Tetragonal LaHfNi from first principles

This crystal was modelled from YHfNi (P4/nmm) by replacing Y by La.

The geometry is from r2SCAN (our DFT code, 500 eV cutoff) under symmetry constraints. Values from the hybrid HSE06 (our DFT code) follow a separate relaxation.

Computing times, on virtual CPUs of a shared AMD EPYC server
Method | k-points | One run
r2SCAN (our DFT code) | 8×8×6 | 57 s on 1 CPU
r2SCAN+rVV10 (our DFT code) | 8×8×6 | 39 s on 1 CPU
r2SCAN-L (VASP) | 8×8×6 | not given
HSE06 (our DFT code) | 7×7×5 | 52 s on 6 CPUs
PBEsol+DMFT (w2dynamics) | 8×8×6 | not given
One run is the wall time to compute the 6-atom cell from scratch, at fixed geometry with those k-points, plus any analysis of its bands, orbitals and charges, which differs between methods. DMFT's k-points and times are for primitive cells, which can have fewer atoms, and one run covers its bands and all the iterations of its loop.

The properties listed below are for a state with no moment on Ni. The plasma energy is the unscreened one, from the bands' slopes on the Fermi surface, which was sampled on a fine grid of its own, and not on the k-mesh. It is not the plasmon's energy, which is shifted by transitions between bands. Among metals that have been measured, Drude fits to optical data mostly come within 10% of such values for simple and noble metals. They are up to about 40% lower for transition metals and their compounds, and lower still for strongly correlated ones. The mean over directions is a root mean square. Spin-orbit coupling can matter with Hf: in tests on metals with 5d elements, it lowered the plasma energy by 5% typically and 17% at most. The product ρλ of resistivity and mean free path follows from the Fermi surface alone, which was sampled on a fine grid of its own, and not on the k-mesh. It assumes one mean free path λ for all electrons, and gives neither ρ nor λ by itself. The smaller it is, the less resistivity a thin film's or wire's surfaces add. As a guide to real films it is rough: among metals that have been measured, fits to resistivity against thickness match it for some, and are larger for most, at times tenfold. The mean over directions is a harmonic one, and can be far from the value in any one direction: here the values in the basal plane and along c differ by a factor of up to 1.5. Spin-orbit coupling can matter with Hf: in tests on W and Pt, it raised ρλ by 10 to 25%. HSE06 tends to make a metal's bands too wide and its moments too large, so a GGA is often nearer to measurement.

The crystal is tetragonal (P4/nmm). Its primitive cell in fractional coordinates:
a, b, c = 4.568, 4.568, 6.545 Å; α, β, γ = 90°, 90°, 90°
Ni 0.5 0 0.8128
Ni 0 0.5 0.1872
La 0.5 0 0.3926
La 0 0.5 0.6074
Hf 0 0 0
Hf 0.5 0.5 0

At 0 K, PBEsol in our DFT code finds no imaginary vibration in a supercell of 108 atoms.

Method | Formation energy (eV/atom) | Volume per atom (Å³) | Drude plasma energy (mean over directions), in eV | Resistivity times mean free path, ρλ (mean over directions), in 10⁻¹⁶ Ω m²
r2SCAN | −0.307 | 22.76 | 4.49 | 12.4
HSE06 | −0.303 | 22.98 | n/a | n/a

It has no band gap in r2SCAN. It has none in HSE06 either. Dynamical mean-field theory (PBEsol+DMFT in w2dynamics; U = 8.5 eV and J = 0.93 eV on Ni d; no 4f states) describes the paramagnet at 600 K. Such results depend on U and J. The paramagnet is a Fermi liquid. It has a mass enhancement of 1.0 and no large unscreened d moment.